Relaxed structures: SrLaPt2Zn2

In SrLaPt2Zn2, every Sr atom was replaced by Ca, Ba or Eu. Each began in the structure of SrLaPt2Zn2, and the atoms and the lattice relaxed within its symmetry.

SrLaPt2Zn2 (P-3m1), relaxed in PBEsol (our DFT code):
{"group": "P-3m1", "cell": {"a": 4.4, "c": 7.97}, "sites": [["La", "1b", 0, 0, 0.5], ["Pt", "2d", "1/3", "2/3", 0.2755], ["Sr", "1a", 0, 0, 0], ["Zn", "2d", "1/3", "2/3", 0.7423]]}

SrLaPt2Zn2 (P-3m1), relaxed in BLYP (SIESTA):
{"group": "P-3m1", "cell": {"a": 4.53, "c": 8.323}, "sites": [["La", "1b", 0, 0, 0.5], ["Pt", "2d", "1/3", "2/3", 0.2706], ["Sr", "1a", 0, 0, 0], ["Zn", "2d", "1/3", "2/3", 0.7444]]}

CaLaPt2Zn2 (P-3m1), unstable to distortion according to a learned potential, relaxed in r2SCAN (our DFT code):
{"group": "P-3m1", "cell": {"a": 4.405, "c": 7.655}, "sites": [["Ca", "1a", 0, 0, 0], ["La", "1b", 0, 0, 0.5], ["Pt", "2d", "1/3", "2/3", 0.2507], ["Zn", "2d", "1/3", "2/3", 0.7693]]}

CaLaPt2Zn2 (P-3m1), unstable to distortion according to a learned potential, relaxed in HSE06 (our DFT code):
{"group": "P-3m1", "cell": {"a": 4.451, "c": 7.577}, "sites": [["Ca", "1a", 0, 0, 0], ["La", "1b", 0, 0, 0.5], ["Pt", "2d", "1/3", "2/3", 0.2508], ["Zn", "2d", "1/3", "2/3", 0.768]]}

BaLaPt2Zn2 (P-3m1), relaxed in r2SCAN (our DFT code):
{"group": "P-3m1", "cell": {"a": 4.457, "c": 8.489}, "sites": [["Ba", "1a", 0, 0, 0], ["La", "1b", 0, 0, 0.5], ["Pt", "2d", "1/3", "2/3", 0.2884], ["Zn", "2d", "1/3", "2/3", 0.7277]]}

BaLaPt2Zn2 (P-3m1), relaxed in HSE06 (our DFT code):
{"group": "P-3m1", "cell": {"a": 4.494, "c": 8.439}, "sites": [["Ba", "1a", 0, 0, 0], ["La", "1b", 0, 0, 0.5], ["Pt", "2d", "1/3", "2/3", 0.2883], ["Zn", "2d", "1/3", "2/3", 0.7257]]}

BaLaPt2Zn2 (P-3m1), relaxed in BLYP (SIESTA):
{"group": "P-3m1", "cell": {"a": 4.568, "c": 8.664}, "sites": [["Ba", "1a", 0, 0, 0], ["La", "1b", 0, 0, 0.5], ["Pt", "2d", "1/3", "2/3", 0.2847], ["Zn", "2d", "1/3", "2/3", 0.7296]]}

EuLaPt2Zn2 (P-3m1), spin-polarized, unstable to distortion according to a learned potential, relaxed in r2SCAN (our DFT code):
{"group": "P-3m1", "cell": {"a": 4.416, "c": 7.863}, "sites": [["Eu", "1a", 0, 0, 0], ["La", "1b", 0, 0, 0.5], ["Pt", "2d", "1/3", "2/3", 0.257], ["Zn", "2d", "1/3", "2/3", 0.7567]]}

EuLaPt2Zn2 (P-3m1), spin-polarized, unstable to distortion according to a learned potential, relaxed in HSE06 (our DFT code):
{"group": "P-3m1", "cell": {"a": 4.439, "c": 8.081}, "sites": [["Eu", "1a", 0, 0, 0], ["La", "1b", 0, 0, 0.5], ["Pt", "2d", "1/3", "2/3", 0.2686], ["Zn", "2d", "1/3", "2/3", 0.7476]]}

CaLaPt2Zn2 (P-3m1), held on the lattice of SrLaPt2Zn2, relaxed in PBEsol (our DFT code):
{"group": "P-3m1", "cell": {"a": 4.4, "c": 7.97}, "sites": [["Ca", "1a", 0, 0, 0], ["La", "1b", 0, 0, 0.5], ["Pt", "2d", "1/3", "2/3", 0.2607], ["Zn", "2d", "1/3", "2/3", 0.7597]]}

CaLaPt2Zn2 (P-3m1), held on the lattice of SrLaPt2Zn2, relaxed in r2SCAN (our DFT code):
{"group": "P-3m1", "cell": {"a": 4.416, "c": 8.192}, "sites": [["Ca", "1a", 0, 0, 0], ["La", "1b", 0, 0, 0.5], ["Pt", "2d", "1/3", "2/3", 0.2597], ["Zn", "2d", "1/3", "2/3", 0.7604]]}

CaLaPt2Zn2 (P-3m1), held on the lattice of SrLaPt2Zn2, relaxed in HSE06 (our DFT code):
{"group": "P-3m1", "cell": {"a": 4.437, "c": 8.264}, "sites": [["Ca", "1a", 0, 0, 0], ["La", "1b", 0, 0, 0.5], ["Pt", "2d", "1/3", "2/3", 0.2619], ["Zn", "2d", "1/3", "2/3", 0.7578]]}
